Relaxed structures: Ta2AlC

In Ta2AlC, a fraction x of the Ta atoms was replaced by Zr. Every composition used one cell of 16 atoms with 8 of these sites, and the atoms and the lattice relaxed.

Ta2AlC (Cmcm), relaxed in r2SCAN:
{"group": "Cmcm", "cell": {"a": 3.079, "b": 5.325, "c": 13.925}, "sites": [["Al", "4c", 0, 0.3332, 0.25], ["C", "4a", 0, 0, 0], ["Ta", "8f", 0, 0.3329, 0.5903]]}

Ta2AlC (Cmcm), relaxed in PBEsol:
{"group": "Cmcm", "cell": {"a": 3.07, "b": 5.324, "c": 13.844}, "sites": [["Al", "4c", 0, 0.3338, 0.25], ["C", "4a", 0, 0, 0], ["Ta", "8f", 0, 0.3329, 0.5895]]}

ZrTa7Al4C4 (Cm), relaxed in PBEsol:
{"group": "Cm", "cell": {"a": 28.392, "b": 3.086, "c": 5.362, "beta": 100.85}, "sites": [["Al", "2a", 0.1244, 0.5, 0.2885], ["Al", "2a", 0.1245, 0, 0.7918], ["Al", "2a", 0.376, 0, 0.7005], ["Al", "2a", 0.3775, 0.5, 0.2219], ["C", "2a", 0.0006, 0, 0.0019], ["C", "2a", 0.0007, 0.5, 0.4998], ["C", "2a", 0.2477, 0.5, 0.7433], ["C", "2a", 0.2484, 0, 0.2523], ["Ta", "2a", 0.0448, 0.5, 0.8783], ["Ta", "2a", 0.0448, 0, 0.3778], ["Ta", "2a", 0.2036, 0, 0.5367], ["Ta", "2a", 0.2046, 0.5, 0.0374], ["Ta", "2a", 0.2931, 0.5, 0.4607], ["Ta", "2a", 0.456, 0, 0.1227], ["Ta", "2a", 0.4572, 0.5, 0.6247], ["Zr", "2a", 0.2961, 0, 0.9617]]}

ZrTaAlC (Imm2), relaxed in PBEsol:
{"group": "Imm2", "cell": {"a": 3.168, "b": 28.212, "c": 5.499}, "sites": [["Al", "2a", 0, 0, 0.366], ["Al", "2b", 0, 0.5, 0.304], ["Al", "4d", 0, 0.2519, 0.67], ["C", "4d", 0, 0.1243, 0.0013], ["C", "4d", 0, 0.3751, 0.9975], ["Ta", "4d", 0, 0.0833, 0.6673], ["Ta", "4d", 0, 0.1672, 0.3298], ["Zr", "4d", 0, 0.3292, 0.3334], ["Zr", "4d", 0, 0.4228, 0.6657]]}

Zr3TaAl2C2 (Cm), relaxed in PBEsol:
{"group": "Cm", "cell": {"a": 29.004, "b": 3.229, "c": 5.619, "beta": 101.13}, "sites": [["Al", "2a", 0.1257, 0, 0.4832], ["Al", "2a", 0.1274, 0.5, 0.937], ["Al", "2a", 0.3756, 0.5, 0.5217], ["Al", "2a", 0.3777, 0, 0.066], ["C", "2a", 0.2482, 0, 0.2402], ["C", "2a", 0.2483, 0.5, 0.7511], ["C", "2a", 0.4978, 0, 0.4926], ["C", "2a", 0.4991, 0.5, 0.0086], ["Ta", "2a", 0.2082, 0, 0.8736], ["Ta", "2a", 0.4581, 0.5, 0.291], ["Zr", "2a", 0.0425, 0, 0.7119], ["Zr", "2a", 0.0455, 0.5, 0.2147], ["Zr", "2a", 0.2038, 0.5, 0.3684], ["Zr", "2a", 0.2939, 0, 0.6237], ["Zr", "2a", 0.2939, 0.5, 0.1252], ["Zr", "2a", 0.4542, 0, 0.7912]]}

Zr2AlC (Cmcm), relaxed in r2SCAN:
{"group": "Cmcm", "cell": {"a": 3.319, "b": 5.746, "c": 14.595}, "sites": [["Al", "4c", 0, 0.3331, 0.25], ["C", "4a", 0, 0, 0], ["Zr", "8f", 0, 0.3334, 0.5866]]}

Zr2AlC (Cmcm), relaxed in PBEsol:
{"group": "Cmcm", "cell": {"a": 3.29, "b": 5.697, "c": 14.517}, "sites": [["Al", "4c", 0, 0.3332, 0.25], ["C", "4a", 0, 0, 0], ["Zr", "8f", 0, 0.3334, 0.5864]]}
